Relaxed structures: MgZn7S7Se

In MgZn7S7Se, one S atom in 21 (site 6 of 7) was replaced by N, As or Br. All runs used one cell of 48 atoms, in which the atoms and the lattice relaxed.

MgZn7S7Se (P3m1), relaxed in r2SCAN:
{"group": "P3m1", "cell": {"a": 3.856, "c": 25.263}, "sites": [["Mg", "1a", 0, 0, 0.0031], ["S", "1a", 0, 0, 0.4056], ["S", "1a", 0, 0, 0.9059], ["S", "1b", "1/3", "2/3", 0.1607], ["S", "1b", "1/3", "2/3", 0.5279], ["S", "1c", "2/3", "1/3", 0.0383], ["S", "1c", "2/3", "1/3", 0.2833], ["S", "1c", "2/3", "1/3", 0.6502], ["Se", "1b", "1/3", "2/3", 0.7787], ["Zn", "1a", 0, 0, 0.498], ["Zn", "1b", "1/3", "2/3", 0.2533], ["Zn", "1b", "1/3", "2/3", 0.6203], ["Zn", "1b", "1/3", "2/3", 0.8755], ["Zn", "1c", "2/3", "1/3", 0.1307], ["Zn", "1c", "2/3", "1/3", 0.3758], ["Zn", "1c", "2/3", "1/3", 0.7424]]}

MgZn7S7Se (P3m1), relaxed in PBEsol:
{"group": "P3m1", "cell": {"a": 3.833, "c": 25.137}, "sites": [["Mg", "1a", 0, 0, 0.0029], ["S", "1a", 0, 0, 0.4056], ["S", "1a", 0, 0, 0.9053], ["S", "1b", "1/3", "2/3", 0.1611], ["S", "1b", "1/3", "2/3", 0.5277], ["S", "1c", "2/3", "1/3", 0.039], ["S", "1c", "2/3", "1/3", 0.2836], ["S", "1c", "2/3", "1/3", 0.6498], ["Se", "1b", "1/3", "2/3", 0.7785], ["Zn", "1a", 0, 0, 0.498], ["Zn", "1b", "1/3", "2/3", 0.2536], ["Zn", "1b", "1/3", "2/3", 0.6201], ["Zn", "1b", "1/3", "2/3", 0.8752], ["Zn", "1c", "2/3", "1/3", 0.1313], ["Zn", "1c", "2/3", "1/3", 0.3759], ["Zn", "1c", "2/3", "1/3", 0.7419]]}

MgZn7S7Se (P3m1), relaxed in r2SCAN+D3(BJ)-ATM:
{"group": "P3m1", "cell": {"a": 3.841, "c": 25.17}, "sites": [["Mg", "1a", 0, 0, 0.997], ["S", "1a", 0, 0, 0.0941], ["S", "1a", 0, 0, 0.5944], ["S", "1b", "1/3", "2/3", 0.4721], ["S", "1b", "1/3", "2/3", 0.8393], ["S", "1c", "2/3", "1/3", 0.3499], ["S", "1c", "2/3", "1/3", 0.7167], ["S", "1c", "2/3", "1/3", 0.9617], ["Se", "1b", "1/3", "2/3", 0.2212], ["Zn", "1a", 0, 0, 0.502], ["Zn", "1b", "1/3", "2/3", 0.1244], ["Zn", "1b", "1/3", "2/3", 0.3797], ["Zn", "1b", "1/3", "2/3", 0.7467], ["Zn", "1c", "2/3", "1/3", 0.2577], ["Zn", "1c", "2/3", "1/3", 0.6242], ["Zn", "1c", "2/3", "1/3", 0.8693]]}

N substituting for S (site 6 of 7) in MgZn7S7Se (P3m1), 1 in 21, spin-polarized, relaxed in r2SCAN:
{"group": "P31m", "cell": {"a": 6.624, "c": 25.159}, "sites": [["Mg", "3c", 0, 0.3366, 0.9941], ["N", "1a", 0, 0, 0.7161], ["S", "1a", 0, 0, 0.3511], ["S", "1a", 0, 0, 0.9613], ["S", "2b", "1/3", "2/3", 0.3508], ["S", "2b", "1/3", "2/3", 0.7185], ["S", "2b", "1/3", "2/3", 0.9577], ["S", "3c", 0, 0.3279, 0.5978], ["S", "3c", 0, 0.334, 0.0926], ["S", "3c", 0, 0.6651, 0.4744], ["S", "3c", 0, 0.6721, 0.8354], ["Se", "3c", 0, 0.667, 0.2208], ["Zn", "1a", 0, 0, 0.2593], ["Zn", "1a", 0, 0, 0.6386], ["Zn", "1a", 0, 0, 0.8687], ["Zn", "2b", "1/3", "2/3", 0.2589], ["Zn", "2b", "1/3", "2/3", 0.6272], ["Zn", "2b", "1/3", "2/3", 0.8635], ["Zn", "3c", 0, 0.3307, 0.5061], ["Zn", "3c", 0, 0.6662, 0.3825], ["Zn", "3c", 0, 0.6671, 0.1229], ["Zn", "3c", 0, 0.7161, 0.7411]]}

N substituting for S (site 6 of 7) in MgZn7S7Se (P3m1), 1 in 21, spin-polarized, relaxed in PBEsol:
{"group": "P31m", "cell": {"a": 6.583, "c": 25.04}, "sites": [["Mg", "3c", 0, 0.337, 0.9942], ["N", "1a", 0, 0, 0.7159], ["S", "1a", 0, 0, 0.3515], ["S", "1a", 0, 0, 0.9606], ["S", "2b", "1/3", "2/3", 0.3511], ["S", "2b", "1/3", "2/3", 0.7186], ["S", "2b", "1/3", "2/3", 0.9567], ["S", "3c", 0, 0.3278, 0.5979], ["S", "3c", 0, 0.334, 0.093], ["S", "3c", 0, 0.6651, 0.4746], ["S", "3c", 0, 0.6721, 0.8348], ["Se", "3c", 0, 0.667, 0.221], ["Zn", "1a", 0, 0, 0.2598], ["Zn", "1a", 0, 0, 0.6383], ["Zn", "1a", 0, 0, 0.8682], ["Zn", "2b", "1/3", "2/3", 0.2595], ["Zn", "2b", "1/3", "2/3", 0.6272], ["Zn", "2b", "1/3", "2/3", 0.8629], ["Zn", "3c", 0, 0.3308, 0.5062], ["Zn", "3c", 0, 0.6662, 0.3827], ["Zn", "3c", 0, 0.6671, 0.1232], ["Zn", "3c", 0, 0.7156, 0.7406]]}

N substituting for S (site 6 of 7) in MgZn7S7Se (P3m1), 1 in 21, spin-polarized, relaxed in r2SCAN+D3(BJ)-ATM:
{"group": "P31m", "cell": {"a": 6.598, "c": 25.066}, "sites": [["Mg", "3c", 0, 0.6633, 0.9942], ["N", "1a", 0, 0, 0.7162], ["S", "1a", 0, 0, 0.3511], ["S", "1a", 0, 0, 0.9613], ["S", "2b", "1/3", "2/3", 0.3508], ["S", "2b", "1/3", "2/3", 0.7186], ["S", "2b", "1/3", "2/3", 0.9577], ["S", "3c", 0, 0.3279, 0.8354], ["S", "3c", 0, 0.335, 0.4744], ["S", "3c", 0, 0.666, 0.0925], ["S", "3c", 0, 0.6722, 0.5979], ["Se", "3c", 0, 0.333, 0.2207], ["Zn", "1a", 0, 0, 0.2593], ["Zn", "1a", 0, 0, 0.6385], ["Zn", "1a", 0, 0, 0.8687], ["Zn", "2b", "1/3", "2/3", 0.2589], ["Zn", "2b", "1/3", "2/3", 0.6272], ["Zn", "2b", "1/3", "2/3", 0.8635], ["Zn", "3c", 0, 0.2843, 0.7411], ["Zn", "3c", 0, 0.3329, 0.1229], ["Zn", "3c", 0, 0.3338, 0.3825], ["Zn", "3c", 0, 0.6693, 0.5061]]}

As substituting for S (site 6 of 7) in MgZn7S7Se (P3m1), 1 in 21, relaxed in r2SCAN:
{"group": "P31m", "cell": {"a": 6.681, "c": 25.399}, "sites": [["As", "1a", 0, 0, 0.2846], ["Mg", "3c", 0, 0.6681, 0.0022], ["S", "1a", 0, 0, 0.0381], ["S", "1a", 0, 0, 0.6511], ["S", "2b", "1/3", "2/3", 0.0365], ["S", "2b", "1/3", "2/3", 0.2834], ["S", "2b", "1/3", "2/3", 0.6509], ["S", "3c", 0, 0.3321, 0.5293], ["S", "3c", 0, 0.3366, 0.1588], ["S", "3c", 0, 0.6638, 0.4077], ["S", "3c", 0, 0.667, 0.9054], ["Se", "3c", 0, 0.3335, 0.7789], ["Zn", "1a", 0, 0, 0.1307], ["Zn", "1a", 0, 0, 0.378], ["Zn", "1a", 0, 0, 0.7426], ["Zn", "2b", "1/3", "2/3", 0.1283], ["Zn", "2b", "1/3", "2/3", 0.3768], ["Zn", "2b", "1/3", "2/3", 0.7424], ["Zn", "3c", 0, 0.333, 0.621], ["Zn", "3c", 0, 0.3335, 0.8753], ["Zn", "3c", 0, 0.3378, 0.2511], ["Zn", "3c", 0, 0.6649, 0.4993]]}

As substituting for S (site 6 of 7) in MgZn7S7Se (P3m1), 1 in 21, relaxed in PBEsol:
{"group": "P31m", "cell": {"a": 6.64, "c": 25.273}, "sites": [["As", "1a", 0, 0, 0.7152], ["Mg", "3c", 0, 0.6685, 0.9979], ["S", "1a", 0, 0, 0.3492], ["S", "1a", 0, 0, 0.9609], ["S", "2b", "1/3", "2/3", 0.3495], ["S", "2b", "1/3", "2/3", 0.7163], ["S", "2b", "1/3", "2/3", 0.9629], ["S", "3c", 0, 0.332, 0.4708], ["S", "3c", 0, 0.3368, 0.8408], ["S", "3c", 0, 0.6638, 0.5923], ["S", "3c", 0, 0.667, 0.0952], ["Se", "3c", 0, 0.3336, 0.2213], ["Zn", "1a", 0, 0, 0.2579], ["Zn", "1a", 0, 0, 0.6217], ["Zn", "1a", 0, 0, 0.8685], ["Zn", "2b", "1/3", "2/3", 0.2581], ["Zn", "2b", "1/3", "2/3", 0.6232], ["Zn", "2b", "1/3", "2/3", 0.8712], ["Zn", "3c", 0, 0.333, 0.3793], ["Zn", "3c", 0, 0.3336, 0.125], ["Zn", "3c", 0, 0.3385, 0.7485], ["Zn", "3c", 0, 0.6648, 0.5007]]}

As substituting for S (site 6 of 7) in MgZn7S7Se (P3m1), 1 in 21, relaxed in r2SCAN+D3(BJ)-ATM:
{"group": "P31m", "cell": {"a": 6.654, "c": 25.304}, "sites": [["As", "1a", 0, 0, 0.2846], ["Mg", "3c", 0, 0.6682, 0.0021], ["S", "1a", 0, 0, 0.0382], ["S", "1a", 0, 0, 0.6511], ["S", "2b", "1/3", "2/3", 0.0365], ["S", "2b", "1/3", "2/3", 0.2834], ["S", "2b", "1/3", "2/3", 0.6509], ["S", "3c", 0, 0.3321, 0.5293], ["S", "3c", 0, 0.3366, 0.1588], ["S", "3c", 0, 0.6638, 0.4077], ["S", "3c", 0, 0.667, 0.9054], ["Se", "3c", 0, 0.3335, 0.779], ["Zn", "1a", 0, 0, 0.1308], ["Zn", "1a", 0, 0, 0.3781], ["Zn", "1a", 0, 0, 0.7426], ["Zn", "2b", "1/3", "2/3", 0.1283], ["Zn", "2b", "1/3", "2/3", 0.3767], ["Zn", "2b", "1/3", "2/3", 0.7424], ["Zn", "3c", 0, 0.333, 0.621], ["Zn", "3c", 0, 0.3336, 0.8753], ["Zn", "3c", 0, 0.3379, 0.2511], ["Zn", "3c", 0, 0.6649, 0.4994]]}

Br substituting for S (site 6 of 7) in MgZn7S7Se (P3m1), 1 in 21, relaxed in r2SCAN:
{"group": "P31m", "cell": {"a": 6.731, "c": 25.432}, "sites": [["Br", "1a", 0, 0, 0.2837], ["Mg", "3c", 0, 0.6682, 0.0005], ["S", "1a", 0, 0, 0.0369], ["S", "1a", 0, 0, 0.6512], ["S", "2b", "1/3", "2/3", 0.0351], ["S", "2b", "1/3", "2/3", 0.2848], ["S", "2b", "1/3", "2/3", 0.651], ["S", "3c", 0, 0.3323, 0.5299], ["S", "3c", 0, 0.3357, 0.1577], ["S", "3c", 0, 0.6635, 0.4083], ["S", "3c", 0, 0.667, 0.9043], ["Se", "3c", 0, 0.3335, 0.7784], ["Zn", "1a", 0, 0, 0.1287], ["Zn", "1a", 0, 0, 0.3893], ["Zn", "1a", 0, 0, 0.7431], ["Zn", "2b", "1/3", "2/3", 0.1262], ["Zn", "2b", "1/3", "2/3", 0.379], ["Zn", "2b", "1/3", "2/3", 0.743], ["Zn", "3c", 0, 0.3331, 0.6224], ["Zn", "3c", 0, 0.3335, 0.8748], ["Zn", "3c", 0, 0.3716, 0.248], ["Zn", "3c", 0, 0.6647, 0.5016]]}

Br substituting for S (site 6 of 7) in MgZn7S7Se (P3m1), 1 in 21, relaxed in PBEsol:
{"group": "P31m", "cell": {"a": 6.692, "c": 25.275}, "sites": [["Br", "1a", 0, 0, 0.2838], ["Mg", "3c", 0, 0.6683, 0.0006], ["S", "1a", 0, 0, 0.0379], ["S", "1a", 0, 0, 0.6507], ["S", "2b", "1/3", "2/3", 0.036], ["S", "2b", "1/3", "2/3", 0.2852], ["S", "2b", "1/3", "2/3", 0.6505], ["S", "3c", 0, 0.3322, 0.5295], ["S", "3c", 0, 0.3356, 0.1582], ["S", "3c", 0, 0.6634, 0.4081], ["S", "3c", 0, 0.667, 0.9038], ["Se", "3c", 0, 0.3335, 0.7781], ["Zn", "1a", 0, 0, 0.1296], ["Zn", "1a", 0, 0, 0.3889], ["Zn", "1a", 0, 0, 0.7427], ["Zn", "2b", "1/3", "2/3", 0.1271], ["Zn", "2b", "1/3", "2/3", 0.379], ["Zn", "2b", "1/3", "2/3", 0.7425], ["Zn", "3c", 0, 0.3331, 0.6221], ["Zn", "3c", 0, 0.3336, 0.8746], ["Zn", "3c", 0, 0.3704, 0.2485], ["Zn", "3c", 0, 0.6648, 0.5014]]}

Br substituting for S (site 6 of 7) in MgZn7S7Se (P3m1), 1 in 21, relaxed in r2SCAN+D3(BJ)-ATM:
{"group": "P31m", "cell": {"a": 6.705, "c": 25.331}, "sites": [["Br", "1a", 0, 0, 0.7162], ["Mg", "3c", 0, 0.3318, 0.9995], ["S", "1a", 0, 0, 0.3489], ["S", "1a", 0, 0, 0.9631], ["S", "2b", "1/3", "2/3", 0.3491], ["S", "2b", "1/3", "2/3", 0.7151], ["S", "2b", "1/3", "2/3", 0.9649], ["S", "3c", 0, 0.333, 0.0957], ["S", "3c", 0, 0.3366, 0.5917], ["S", "3c", 0, 0.6645, 0.8423], ["S", "3c", 0, 0.6678, 0.4702], ["Se", "3c", 0, 0.6665, 0.2216], ["Zn", "1a", 0, 0, 0.2569], ["Zn", "1a", 0, 0, 0.6109], ["Zn", "1a", 0, 0, 0.8712], ["Zn", "2b", "1/3", "2/3", 0.2571], ["Zn", "2b", "1/3", "2/3", 0.6211], ["Zn", "2b", "1/3", "2/3", 0.8737], ["Zn", "3c", 0, 0.3354, 0.4985], ["Zn", "3c", 0, 0.629, 0.7518], ["Zn", "3c", 0, 0.6664, 0.1252], ["Zn", "3c", 0, 0.6669, 0.3776]]}
